Crystal record: Cd3ZnS2Te2 (Pmm2)

The starting structure is that of CdTe (F-43m), with 1/4 of the Cd replaced by Zn and 1/2 of the Te replaced by S in one ordered arrangement.

Method
r2SCAN: meta-GGA DFT (our DFT code), gave the structure
G0W0@r2SCAN: many-body GW (VASP), at the r2SCAN geometry
PBEsol: plane-wave DFT (our DFT code), relaxed for itself

Computing times, on virtual CPUs of a shared AMD EPYC server
Method | k-points | One run
r2SCAN (our DFT code) | 6×6×2 | 55 s on 1 CPU
r2SCAN (GPAW) | 6×6×2 | not given
PBEsol (our DFT code) | 6×6×2 | 44 s on 1 CPU
rSCAN (VASP) | 6×6×2 | not given
OFR2 (VASP) | 6×6×2 | not given
SOGGA11-X (VASP) | 3×3×1 | not given
HSE06 (VASP) | 3×3×1 | not given
G0W0@r2SCAN (VASP) | 3×3×1 | not given
evGW0@r2SCAN (VASP) | 3×3×1 | not given
One run is the wall time to compute the 8-atom cell from scratch, at fixed geometry with those k-points, plus any analysis of its bands, orbitals and charges, which differs between methods.

The G0W0@r2SCAN gap is rough, as its basis and k-mesh aren't fully converged. Spin-orbit coupling is left out of the properties listed below, though the crystal holds Te. The formation energy's elemental references include the S8 molecule.

Structure
The crystal is orthorhombic (Pmm2). Its primitive cell in extended XYZ format, in Å:
8
Lattice="4.3508 0 0 0 4.2993 0 0 0 12.128" pbc="T T T"
S 2.175 0 10.623
S 0 2.15 1.261
Zn 2.175 2.15 9.469
Cd 0 0 11.988
Cd 2.175 2.15 2.637
Cd 0 0 6.185
Te 2.175 0 4.431
Te 0 2.15 7.981

Zn has 2 S at 2.44 and 2 Te at 2.64 Å.

Properties
Property | r2SCAN | G0W0@r2SCAN | PBEsol
Band gap (eV) | 0.98 | 1.47 | 0.49
Formation energy (eV/atom) | −0.667 | n/a | −0.491
Volume per atom (Å³) | 28.36 | n/a | 27.59
Bulk modulus (GPa) | n/a | n/a | 53
Harmonic-mean electron mass (m_e) | 0.116 | n/a | 0.073
Harmonic-mean hole mass (m_e) | 0.27 | n/a | 0.17

In r2SCAN the gap is direct; the valence edge is mainly Te p. The self-consistent evGW0@r2SCAN in the program VASP gives a band gap of 1.58 eV. SOGGA11-X typically makes a semiconductor's gap 1.6 eV too wide. The hybrid SOGGA11-X in the program VASP disagrees on the band gap, giving 3.13 eV.

Stability
At 0 K, r2SCAN finds no imaginary vibration at the zone centre.